Relaxed structures: Hf2FeIr2CuGa2

The amount of Zr in Hf2FeIr2CuGa2 was varied, by putting it in place of one Hf atom in cells of 32 and 16 atoms. In each cell the atoms and the lattice relaxed.

Hf2FeIr2CuGa2 (P-4m2), spin-polarized, relaxed in HSEsol:
{"group": "P-4m2", "cell": {"a": 4.269, "c": 6.452}, "sites": [["Cu", "1c", 0.5, 0.5, 0.5], ["Fe", "1a", 0, 0, 0], ["Ga", "2g", 0, 0.5, 0.7578], ["Hf", "2g", 0, 0.5, 0.2463], ["Ir", "1b", 0.5, 0.5, 0], ["Ir", "1d", 0, 0, 0.5]]}

Hf2FeIr2CuGa2 (P-4m2), spin-polarized, relaxed in HSE06:
{"group": "P-4m2", "cell": {"a": 4.306, "c": 6.508}, "sites": [["Cu", "1c", 0.5, 0.5, 0.5], ["Fe", "1a", 0, 0, 0], ["Ga", "2g", 0, 0.5, 0.7583], ["Hf", "2g", 0, 0.5, 0.2463], ["Ir", "1b", 0.5, 0.5, 0], ["Ir", "1d", 0, 0, 0.5]]}

Zr substituting for Hf in Hf2FeIr2CuGa2 (P-4m2), 12.5% Zr, spin-polarized, relaxed in PBEsol:
32
Lattice="0 8.5934 0 -8.5932 0 0 4.2966 4.2967 6.395" pbc="T T T"
Hf -4.297 2.148 1.571
Zr 0 2.148 1.587
Ga -6.444 4.296 1.577
Ga -2.149 4.296 1.577
Hf -4.297 6.445 1.574
Hf 0 6.445 1.575
Ga -6.444 8.594 1.577
Ga -2.149 8.594 1.577
Ir -4.297 4.297 3.194
Ir 0 4.308 3.206
Cu -6.442 6.445 3.196
Cu -2.151 6.445 3.196
Ir -4.297 8.594 3.194
Ir 0 8.582 3.206
Cu -6.42 10.742 3.211
Cu -2.173 10.742 3.211
Hf -2.149 4.297 4.818
Hf 2.149 4.297 4.818
Ga -4.297 6.445 4.817
Ga 0 6.445 4.818
Hf -2.149 8.593 4.818
Hf 2.149 8.593 4.818
Ga -4.297 10.742 4.821
Ga 0 10.742 4.814
Fe 0 4.296 6.392
Ir -2.144 6.445 6.388
Ir 2.144 6.445 6.388
Fe -4.297 8.597 6.392
Fe 0 8.594 6.392
Ir -2.148 10.742 6.394
Ir 2.148 10.742 6.394
Fe -4.297 12.887 6.392

Zr substituting for Hf in Hf2FeIr2CuGa2 (P-4m2), 25% Zr, spin-polarized, relaxed in PBEsol (doubtful: the k-mesh, or the interpolation on it, may be too coarse):
16
Lattice="-4.3846 4.3845 0 4.3846 4.3845 0 0 -4.3845 -6.1495" pbc="T T T"
Zr 0 -2.192 -4.628
Ga -2.192 0 -4.626
Ga 2.192 0 -4.626
Hf 0 2.192 -4.641
Ir 0 0.013 -3.071
Cu -2.168 2.192 -3.064
Cu 2.168 2.192 -3.064
Ir 0 4.372 -3.071
Ga 0 2.192 -1.517
Hf -2.192 4.385 -1.516
Hf 2.192 4.385 -1.516
Ga 0 6.577 -1.531
Fe 0 -0.003 -0.005
Fe 0 4.388 -0.005
Ir -2.185 6.577 -0.008
Ir 2.185 6.577 -0.008

Zr substituting for Hf in Hf2FeIr2CuGa2 (P-4m2), 25% Zr, spin-polarized, relaxed in HSEsol (doubtful):
16
Lattice="-4.4026 4.4542 0 4.4026 4.4542 0 0 -4.4542 -6.1367" pbc="T T T"
Fe 0 -0.004 -6.125
Ir -2.197 2.227 -6.132
Ir 2.197 2.227 -6.132
Fe 0 4.458 -6.125
Zr 0 -2.227 -4.589
Ga -2.201 0 -4.632
Ga 2.201 0 -4.632
Hf 0 2.227 -4.607
Ir 0 0.009 -3.086
Ir 0 4.445 -3.086
Cu -2.177 2.227 -3.046
Cu 2.177 2.227 -3.046
Ga 0 2.227 -1.531
Hf -2.201 4.454 -1.53
Hf 2.201 4.454 -1.53
Ga 0 6.681 -1.537

Zr substituting for Hf in Hf2FeIr2CuGa2 (P-4m2), 25% Zr, spin-polarized, relaxed in HSE06 (doubtful):
16
Lattice="-4.4402 4.4961 0 4.4402 4.4961 0 0 -4.4961 -6.1882" pbc="T T T"
Fe 0 -0.004 -6.175
Ir -2.216 2.248 -6.183
Ir 2.216 2.248 -6.183
Fe 0 4.501 -6.175
Ga -2.22 0 -4.673
Ga 2.22 0 -4.673
Zr 0 -2.248 -4.626
Hf 0 2.248 -4.646
Ir 0 0.009 -3.113
Cu -2.197 2.248 -3.071
Cu 2.197 2.248 -3.071
Ir 0 4.487 -3.113
Ga 0 2.248 -1.543
Hf -2.22 4.496 -1.544
Hf 2.22 4.496 -1.544
Ga 0 6.744 -1.549
